Relaxed structures: MgCd3Hg3S7

In MgCd3Hg3S7, one Cd atom in 6 (site 1 of 3) was replaced by Al or Cu. All runs used one cell of 28 atoms, in which the atoms and the lattice relaxed.

MgCd3Hg3S7 (P1), relaxed in r2SCAN+rVV10:
28
Lattice="-0.0001 -8.2713 -0.0012 8.9966 -2.0677 0.0044 -3.7831 4.1369 9.3573" pbc="T T T"
S 4.703 -8.271 0.987
S 4.703 -4.135 0.987
Cd 3.287 -6.203 1.325
Cd 3.287 -2.068 1.325
S 8.043 -6.203 2.237
S 8.043 -2.067 2.237
Cd 6.632 -8.271 2.633
Cd 6.632 -4.135 2.634
S 2.364 -6.203 3.683
S 2.364 -2.067 3.683
Hg 0.893 -4.135 3.983
Hg 0.893 0.001 3.983
S 5.731 -4.135 4.993
S 5.731 0.001 4.993
Hg 4.278 -6.203 5.355
Hg 4.278 -2.067 5.356
S 0.031 -4.134 6.382
S 0.031 0.001 6.383
Hg -1.418 -2.066 6.755
Hg -1.418 2.069 6.756
S 3.389 -6.202 7.752
S 3.389 -2.067 7.752
Cd 1.955 -4.134 8.026
Cd 1.955 0.001 8.026
S -2.471 -2.067 9.083
S -2.471 2.069 9.083
Mg -3.761 -4.135 9.345
Mg -3.761 0.001 9.345

Al substituting for Cd (site 1 of 3) in MgCd3Hg3S7 (P1), 1 in 6, relaxed in r2SCAN:
28
Lattice="-0.0016 -8.2973 0.0032 9.0366 -2.0726 0.0103 -3.7944 4.1443 9.3527" pbc="T T T"
Mg 9.022 -10.332 0.035
Mg -0.001 -4.191 0.032
S 4.748 -4.132 0.94
S 4.903 -8.304 1.121
Cd 3.367 -6.216 1.344
Cd 3.32 -2.074 1.332
S 7.901 -6.41 2.278
S 7.889 -1.891 2.259
Al 6.636 -8.295 2.633
Cd 6.614 -4.155 2.648
S 2.267 -2.064 3.636
S 2.375 -6.227 3.664
Hg 0.863 0.048 4.006
Hg 0.884 -4.188 4.074
S 5.86 -0.018 4.767
S 5.802 -4.134 5.018
Hg 4.263 -2.093 5.215
Hg 4.35 -6.218 5.265
S 0.015 0.012 6.406
S 0.039 -4.168 6.49
Hg -1.396 -2.075 6.798
Hg -1.451 2.066 6.801
S 3.47 -6.24 7.702
S 3.476 -2.063 7.702
Cd 2.066 -4.149 8.02
Cd 2.014 -0.004 7.962
S -2.453 -2.091 9.153
S -2.54 2.078 9.163

Al substituting for Cd (site 1 of 3) in MgCd3Hg3S7 (P1), 1 in 6, relaxed in PBEsol:
28
Lattice="-0.0015 -8.242 0.0037 8.9614 -2.0589 0.005 -3.7684 4.1162 9.2781" pbc="T T T"
Mg -0.01 -8.207 0.024
Mg 0.005 -4.159 0.03
S 4.71 -4.106 0.932
S 4.85 -8.25 1.1
Cd 3.345 -6.174 1.335
Cd 3.296 -2.062 1.319
S 7.845 -6.353 2.277
S 7.831 -1.893 2.258
Al 6.574 -8.24 2.624
Cd 6.554 -4.127 2.63
S 2.351 -6.187 3.631
S 2.25 -2.053 3.603
Hg 0.882 -4.159 4.027
Hg 0.863 0.043 3.968
S 5.786 -0.017 4.76
S 5.737 -4.108 4.978
Hg 4.303 -6.174 5.229
Hg 4.223 -2.077 5.182
S 0.009 0.007 6.343
S 0.036 -4.136 6.419
Hg -1.389 -2.064 6.733
Hg -1.428 2.056 6.727
S 3.419 -6.199 7.631
S 3.426 -2.049 7.63
Cd 1.982 -0.005 7.899
Cd 2.034 -4.121 7.955
S -2.419 -2.078 9.069
S -2.498 2.064 9.067

Al substituting for Cd (site 1 of 3) in MgCd3Hg3S7 (P1), 1 in 6, relaxed in r2SCAN+rVV10:
28
Lattice="-0.0013 -8.257 0.0037 8.9949 -2.0628 0.0126 -3.7746 4.1237 9.3014" pbc="T T T"
Mg -0.011 -8.218 0.025
Mg 0.003 -4.172 0.033
S 4.732 -4.111 0.932
S 4.88 -8.264 1.113
Cd 3.358 -6.185 1.338
Cd 3.311 -2.063 1.325
S 7.854 -1.885 2.249
S 7.867 -6.377 2.271
Al 6.604 -8.256 2.624
Cd 6.59 -4.135 2.636
S 2.364 -6.194 3.647
S 2.246 -2.056 3.614
Hg 0.853 0.051 3.98
Hg 0.867 -4.17 4.055
S 5.828 -0.022 4.752
S 5.781 -4.111 4.997
Hg 4.334 -6.185 5.233
Hg 4.235 -2.088 5.179
S 0.016 0.017 6.372
S 0.037 -4.154 6.462
Hg -1.38 -2.064 6.764
Hg -1.46 2.054 6.767
S 3.463 -6.21 7.659
S 3.468 -2.053 7.658
Cd 2.011 -0.004 7.912
Cd 2.062 -4.129 7.973
S -2.435 -2.081 9.107
S -2.526 2.067 9.121

Al substituting for Cd (site 1 of 3) in MgCd3Hg3S7 (P1), 1 in 6, relaxed in HSE06:
28
Lattice="0.0009 -8.3055 0.0007 9.034 -2.0774 0.0033 -3.8009 4.1524 9.3665" pbc="T T T"
Mg 9.017 -10.345 0.022
Mg -0.003 -4.192 0.024
S 4.742 -4.14 0.942
S 4.903 -8.313 1.121
Cd 3.358 -6.224 1.347
Cd 3.311 -2.08 1.336
S 7.909 -6.416 2.277
S 7.896 -1.893 2.264
Al 6.639 -8.304 2.63
Cd 6.61 -4.16 2.645
S 2.278 -2.066 3.648
S 2.374 -6.236 3.672
Hg 0.875 0.041 4.017
Hg 0.902 -4.19 4.071
S 5.856 -0.012 4.77
S 5.786 -4.143 5.014
Hg 4.271 -2.09 5.234
Hg 4.343 -6.227 5.277
S -0.002 0.008 6.408
S 0.029 -4.161 6.481
Hg -1.413 -2.078 6.798
Hg -1.434 2.075 6.799
S 3.454 -6.245 7.702
S 3.46 -2.062 7.702
Cd 2.051 -4.151 8.031
Cd 1.994 -0.003 7.978
S -2.457 -2.088 9.149
S -2.536 2.086 9.149

Cu substituting for Cd (site 1 of 3) in MgCd3Hg3S7 (P1), 1 in 6, spin-polarized, relaxed in r2SCAN:
28
Lattice="0.0087 -8.2042 0.0104 9.0089 -2.0605 0.0007 -3.7985 4.0944 9.3005" pbc="T T T"
Mg 0.01 -8.181 0.05
Mg 0.019 -4.126 0.054
S 4.731 -4.096 0.985
S 4.89 -8.206 1.121
Cd 3.367 -6.197 1.348
Cd 3.345 -2.004 1.327
S 7.922 -1.912 2.246
S 7.935 -6.311 2.265
Cu 6.661 -8.211 2.61
Cd 6.683 -4.112 2.616
S 2.373 -6.158 3.681
S 2.31 -2.057 3.654
Hg 0.818 -4.135 3.944
Hg 0.813 0.019 3.897
S 5.806 -0.027 4.736
S 5.735 -4.109 4.965
Hg 4.341 -6.232 5.303
Hg 4.285 -2.014 5.273
S 0.012 0.013 6.336
S 0.029 -4.136 6.39
Hg -1.418 -2.059 6.725
Hg -1.544 2.036 6.676
S 3.427 -6.171 7.692
S 3.424 -2.057 7.689
Cd 1.971 -4.116 8.033
Cd 1.95 -0.011 7.964
S -2.436 -2.066 9.073
S -2.485 2.052 9.064

Cu substituting for Cd (site 1 of 3) in MgCd3Hg3S7 (P1), 1 in 6, spin-polarized, relaxed in PBEsol:
28
Lattice="0.007 -8.1419 0.0072 8.9336 -2.0431 -0.001 -3.7671 4.066 9.2211" pbc="T T T"
Mg 0.004 -8.124 0.055
Mg 0.015 -4.094 0.061
S 4.691 -4.067 0.981
S 4.854 -8.147 1.113
Cd 3.345 -6.157 1.333
Cd 3.32 -1.987 1.309
S 7.842 -1.887 2.246
S 7.856 -6.267 2.265
Cu 6.596 -8.146 2.59
Cd 6.631 -4.078 2.595
S 2.353 -6.111 3.644
S 2.3 -2.037 3.619
Hg 0.828 -4.095 3.895
Hg 0.818 0.016 3.856
S 5.755 -0.018 4.695
S 5.677 -4.074 4.922
Hg 4.257 -1.986 5.234
Hg 4.301 -6.18 5.258
S 0.027 -4.097 6.318
S 0.009 0.013 6.272
Hg -1.518 2.027 6.606
Hg -1.409 -2.042 6.657
S 3.377 -6.122 7.616
S 3.377 -2.04 7.615
Cd 1.921 -0.01 7.898
Cd 1.939 -4.082 7.963
S -2.402 -2.05 8.988
S -2.447 2.037 8.973

Cu substituting for Cd (site 1 of 3) in MgCd3Hg3S7 (P1), 1 in 6, spin-polarized, relaxed in r2SCAN+rVV10:
28
Lattice="0.0104 -8.1605 0.0121 8.9698 -2.0515 0.0041 -3.7796 4.0714 9.2507" pbc="T T T"
Mg 0.013 -8.137 0.052
Mg 0.021 -4.105 0.055
S 4.711 -4.074 0.983
S 4.873 -8.161 1.118
Cd 3.355 -6.166 1.346
Cd 3.333 -1.991 1.325
S 7.886 -1.901 2.237
S 7.898 -6.282 2.257
Cu 6.634 -8.17 2.597
Cd 6.658 -4.092 2.605
S 2.298 -2.049 3.64
S 2.366 -6.124 3.669
Hg 0.809 -4.116 3.926
Hg 0.809 0.019 3.873
S 5.786 -0.032 4.709
S 5.714 -4.089 4.944
Hg 4.266 -2.005 5.245
Hg 4.33 -6.206 5.277
S 0.015 0.016 6.303
S 0.029 -4.12 6.36
Hg -1.547 2.021 6.645
Hg -1.405 -2.048 6.689
S 3.419 -6.139 7.653
S 3.415 -2.048 7.65
Cd 1.945 -0.013 7.922
Cd 1.965 -4.097 7.99
S -2.419 -2.055 9.027
S -2.471 2.039 9.022
